Relaxed structures: CaCu2S2

In CaCu2S2, a fraction x of the S atoms was replaced by Se. Every composition used one cell of 10 atoms with 4 of these sites, and the atoms and the lattice relaxed.

CaCu2S2 (started in P-3m1), relaxed in r2SCAN+rVV10:
{"group": "C2/m", "cell": {"a": 6.715, "b": 3.877, "c": 6.48, "beta": 90.01}, "sites": [["Ca", "2a", 0, 0, 0], ["Cu", "4i", 0.1666, 0.5, 0.6258], ["S", "4i", 0.1667, 0.5, 0.2586]]}

Ca2Cu4SeS3 (Cm), relaxed in PBEsol:
{"group": "Cm", "cell": {"a": 14.621, "b": 3.893, "c": 6.754, "beta": 117.18}, "sites": [["Ca", "2a", 0.0024, 0.5, 0.4997], ["Ca", "2a", 0.0041, 0, 0.0071], ["Cu", "2a", 0.1794, 0, 0.5112], ["Cu", "2a", 0.1878, 0.5, 0.0181], ["Cu", "2a", 0.3093, 0.5, 0.4607], ["Cu", "2a", 0.3123, 0, 0.9985], ["S", "2a", 0.1303, 0.5, 0.2949], ["S", "2a", 0.1315, 0, 0.7978], ["S", "2a", 0.3728, 0.5, 0.2059], ["Se", "2a", 0.3701, 0, 0.7063]]}

Ca2Cu4SeS3 (Cm), relaxed in r2SCAN+rVV10:
{"group": "Cm", "cell": {"a": 14.737, "b": 3.919, "c": 6.799, "beta": 117.25}, "sites": [["Ca", "2a", 0.0024, 0.5, 0.4997], ["Ca", "2a", 0.004, 0, 0.007], ["Cu", "2a", 0.1805, 0, 0.5134], ["Cu", "2a", 0.1888, 0.5, 0.0191], ["Cu", "2a", 0.3087, 0.5, 0.4595], ["Cu", "2a", 0.3114, 0, 0.9966], ["S", "2a", 0.1298, 0.5, 0.2949], ["S", "2a", 0.1306, 0, 0.7975], ["S", "2a", 0.3733, 0.5, 0.2061], ["Se", "2a", 0.3706, 0, 0.7061]]}

CaCu2SeS (C2/m), relaxed in PBEsol:
{"group": "C2/m", "cell": {"a": 14.623, "b": 3.931, "c": 6.849, "beta": 116.13}, "sites": [["Ca", "4i", 0.2496, 0, 0.2456], ["Cu", "4i", 0.0564, 0.5, 0.2172], ["Cu", "4i", 0.0707, 0, 0.7672], ["S", "4i", 0.1233, 0.5, 0.9648], ["Se", "4i", 0.1171, 0, 0.4579]]}

CaCu2SeS (C2/m), relaxed in r2SCAN:
{"group": "C2/m", "cell": {"a": 14.844, "b": 3.977, "c": 6.919, "beta": 116.47}, "sites": [["Ca", "4i", 0.2495, 0, 0.2451], ["Cu", "4i", 0.0559, 0.5, 0.2148], ["Cu", "4i", 0.0692, 0, 0.7627], ["S", "4i", 0.1233, 0.5, 0.9626], ["Se", "4i", 0.1182, 0, 0.4567]]}

CaCu2SeS (C2/m), relaxed in r2SCAN+rVV10:
{"group": "C2/m", "cell": {"a": 14.764, "b": 3.958, "c": 6.886, "beta": 116.38}, "sites": [["Ca", "4i", 0.2496, 0, 0.2451], ["Cu", "4i", 0.056, 0.5, 0.2157], ["Cu", "4i", 0.0692, 0, 0.7631], ["S", "4i", 0.1235, 0.5, 0.9634], ["Se", "4i", 0.1183, 0, 0.4573]]}

Ca2Cu4Se3S (Cm), relaxed in PBEsol:
{"group": "Cm", "cell": {"a": 14.885, "b": 3.985, "c": 6.914, "beta": 116.97}, "sites": [["Ca", "2a", 0.0028, 0.5, 0.5043], ["Ca", "2a", 0.004, 0, 0.0016], ["Cu", "2a", 0.1821, 0.5, 0.9922], ["Cu", "2a", 0.1856, 0, 0.5324], ["Cu", "2a", 0.3027, 0, 0.9746], ["Cu", "2a", 0.3184, 0.5, 0.4903], ["S", "2a", 0.1276, 0, 0.792], ["Se", "2a", 0.1333, 0.5, 0.2961], ["Se", "2a", 0.3706, 0.5, 0.204], ["Se", "2a", 0.373, 0, 0.7126]]}

Ca2Cu4Se3S (Cm), relaxed in r2SCAN:
{"group": "Cm", "cell": {"a": 15.098, "b": 4.03, "c": 6.989, "beta": 117.21}, "sites": [["Ca", "2a", 0.0028, 0.5, 0.5049], ["Ca", "2a", 0.0037, 0, 0.001], ["Cu", "2a", 0.184, 0.5, 0.9964], ["Cu", "2a", 0.1861, 0, 0.535], ["Cu", "2a", 0.3021, 0, 0.9725], ["Cu", "2a", 0.3171, 0.5, 0.4859], ["S", "2a", 0.1275, 0, 0.7935], ["Se", "2a", 0.1324, 0.5, 0.297], ["Se", "2a", 0.3714, 0.5, 0.2036], ["Se", "2a", 0.3728, 0, 0.7104]]}

Ca2Cu4Se3S (Cm), relaxed in r2SCAN+rVV10:
{"group": "Cm", "cell": {"a": 15.019, "b": 4.01, "c": 6.955, "beta": 117.15}, "sites": [["Ca", "2a", 0.0029, 0.5, 0.5049], ["Ca", "2a", 0.0037, 0, 0.001], ["Cu", "2a", 0.1839, 0.5, 0.9963], ["Cu", "2a", 0.1863, 0, 0.5343], ["Cu", "2a", 0.3024, 0, 0.9731], ["Cu", "2a", 0.3168, 0.5, 0.4862], ["S", "2a", 0.1273, 0, 0.7929], ["Se", "2a", 0.1322, 0.5, 0.2963], ["Se", "2a", 0.3716, 0.5, 0.204], ["Se", "2a", 0.3731, 0, 0.711]]}

CaCu2Se2 (C2/m), relaxed in HSE06:
{"group": "C2/m", "cell": {"a": 7.126, "b": 4.115, "c": 6.797, "beta": 90.0}, "sites": [["Ca", "2a", 0, 0, 0], ["Cu", "4i", 0.1668, 0.5, 0.6234], ["Se", "4i", 0.1667, 0.5, 0.2547]]}

CaCu2Se2 (C2/m), relaxed in PBEsol:
{"group": "C2/m", "cell": {"a": 6.985, "b": 4.034, "c": 6.696, "beta": 90.01}, "sites": [["Ca", "2a", 0, 0, 0], ["Cu", "4i", 0.1667, 0.5, 0.6256], ["Se", "4i", 0.1667, 0.5, 0.2577]]}

CaCu2Se2 (C2/m), relaxed in r2SCAN:
{"group": "C2/m", "cell": {"a": 7.06, "b": 4.077, "c": 6.779, "beta": 90.01}, "sites": [["Ca", "2a", 0, 0, 0], ["Cu", "4i", 0.1666, 0.5, 0.6234], ["Se", "4i", 0.1667, 0.5, 0.257]]}

CaCu2Se2 (C2/m), relaxed in r2SCAN+rVV10:
{"group": "C2/m", "cell": {"a": 7.025, "b": 4.056, "c": 6.747, "beta": 90.02}, "sites": [["Ca", "2a", 0, 0, 0], ["Cu", "4i", 0.1666, 0.5, 0.6234], ["Se", "4i", 0.1667, 0.5, 0.2566]]}
